Relaxed structures: CdSiCS

Films of CdSiCS with (11-20) faces were cut to different thicknesses. Each has the bulk's composition, and bare surfaces. Indices refer to the conventional cell of the ordered crystal (P3m1). The in-plane lattice was held at the bulk's, and all atoms relaxed.

The (11-20) surface of CdSiCS (P3m1), 5.0 Å film, relaxed in PBEsol (VASP):
12
Lattice="6.4244 0 0 0 5.7728 0 0 0 16.3329" pbc="T T F"
S 4.494 4.988 6.003
Cd 2.836 3.103 6.425
C 0.706 2.862 6.675
Si 6.371 4.48 6.882
Si 0.216 1.862 8.166
S 4.375 2.012 8.166
C 0.597 5.74 8.166
Cd 2.938 5.703 8.166
Si 6.371 4.48 9.45
C 0.706 2.862 9.658
Cd 2.836 3.103 9.907
S 4.494 4.988 10.33

The (11-20) surface of CdSiCS (P3m1), 6.7 Å film, relaxed in PBEsol (VASP):
16
Lattice="6.4244 0 0 0 5.7728 0 0 0 17.9993" pbc="T T F"
S 4.52 4.94 5.916
Cd 2.818 3.133 6.439
C 0.71 2.914 6.766
Si 6.351 4.499 6.949
Cd 2.897 5.71 7.941
S 4.37 1.997 8.093
Si 0.209 1.86 8.158
C 0.611 5.736 8.153
C 0.611 2.85 9.847
Si 0.209 4.747 9.841
S 4.37 4.883 9.906
Cd 2.897 2.823 10.059
Si 6.351 1.612 11.05
C 0.71 0.027 11.233
Cd 2.818 0.247 11.56
S 4.52 2.053 12.084

The (11-20) surface of CdSiCS (P3m1), 8.3 Å film, relaxed in PBEsol (VASP):
20
Lattice="6.4244 0 0 0 5.7728 0 0 0 19.6657" pbc="T T F"
S 4.568 4.974 5.885
Cd 2.814 3.19 6.355
C 0.733 2.929 6.791
Si 6.349 4.498 6.982
S 4.369 1.983 7.928
Cd 2.884 5.721 7.908
Si 0.184 1.878 8.19
C 0.606 5.749 8.215
C 0.571 2.782 9.833
Cd 2.853 2.762 9.833
Si 0.2 4.718 9.833
S 4.367 4.862 9.833
Si 0.184 1.878 11.476
C 0.606 5.749 11.451
S 4.369 1.983 11.738
Cd 2.884 5.721 11.758
Si 6.349 4.498 12.684
C 0.733 2.929 12.874
Cd 2.814 3.19 13.311
S 4.568 4.974 13.781

The (11-20) surface of CdSiCS (P3m1), 10.0 Å film, relaxed in PBEsol (VASP):
24
Lattice="6.4244 0 0 0 5.7728 0 0 0 21.3321" pbc="T T F"
S 4.587 4.968 5.835
Cd 2.816 3.218 6.349
C 0.746 2.953 6.854
Si 6.332 4.517 7.009
Cd 2.856 5.759 7.822
S 4.387 1.98 7.89
Si 0.191 1.886 8.234
C 0.606 5.764 8.23
S 4.369 4.833 9.677
Cd 2.86 2.762 9.777
C 0.594 2.81 9.892
Si 0.172 4.732 9.858
C 0.594 5.697 11.44
Si 0.172 1.845 11.474
Cd 2.86 5.649 11.555
S 4.369 1.946 11.655
C 0.606 2.878 13.102
Si 0.191 4.773 13.098
S 4.387 4.866 13.442
Cd 2.856 2.873 13.51
Si 6.332 1.631 14.323
C 0.746 0.067 14.478
Cd 2.816 0.331 14.983
S 4.587 2.082 15.497
